Monoclinic CuAg3Cd2Si2Te8 from first principles

CuAg3Cd2Si2Te8 was derived from Cu2CdSiTe4 (I-42m) by replacing 75% of the Cu by Ag in an ordered pattern.

The geometry is from HSE06 (VASP, 500 eV cutoff) under symmetry constraints. Values from r2SCAN (VASP) and the machine-learned potential PET-OMat-S follow a separate relaxation.

Computing times, on virtual CPUs of a shared Intel Xeon server
Method | k-points | One run
HSE06 (VASP) | 2×2×2 | 5.6 min on 16 CPUs
r2SCAN (VASP) | 4×4×3 | 3.7 min on 12 CPUs
HSEsol (VASP) | 2×2×2 | 2.6 min on 16 CPUs
PET-OMat-S | n/a | under 1 s on 1 CPU
One run is the wall time to compute the 16-atom cell from scratch, at fixed geometry with those k-points, plus any analysis of its bands, orbitals and charges, which differs between methods. Semilocal runs correct the energies, forces and stresses of HSE06 (VASP) for a coarse k-mesh, and a single run's time leaves them out.

Spin-orbit coupling is left out of the properties listed below, though the crystal holds Te. The HSE06 k-mesh is coarse, which can put its gap about 0.05 eV off.

Monoclinic, C2 (No. 5), with a = 8.880 Å, b = 12.477 Å, c = 8.888 Å, β = 90.0°
Si 4c (0.253, 0.2500, 0.745)
Ag 2a (0, 0.0061, 0), 2b (0, 0.4938, 1/2), 2a (0, 0.4990, 0)
Cu 2b (0, 0.0015, 1/2)
Cd 4c (0.248, 0.2502, 0.253)
Te 4c (0.025, 0.1253, 0.736), 4c (0.022, 0.6277, 0.252), 4c (0.249, 0.8690, 0.025), 4c (0.263, 0.3777, 0.523)

At 0 K, PET-OMat-S finds no imaginary vibration at the zone centre. Its HSE06 energy of mixing from Cu2CdSiTe4 and Ag2CdSiTe4 in the I-42m structure is +4 meV/atom.

Band gap (eV): HSE06 gives 1.12, r2SCAN gives 0.60
Formation energy (eV/atom): HSE06 gives −0.282, r2SCAN gives −0.221, PET-OMat-S gives −0.181
Volume per atom (Å³): HSE06 gives 30.77, r2SCAN gives 30.59, PET-OMat-S gives 31.42
Bulk modulus (GPa): PET-OMat-S gives 41
Harmonic-mean electron mass (m_e): r2SCAN gives 0.086
Harmonic-mean hole mass (m_e): r2SCAN gives 0.21

In HSE06 the gap is direct in this ordered cell. PBEsol in the program VASP disagrees on the band gap, giving 0.23 eV. Local-orbital WC in the program SIESTA disagrees on the band gap, giving 0.25 eV.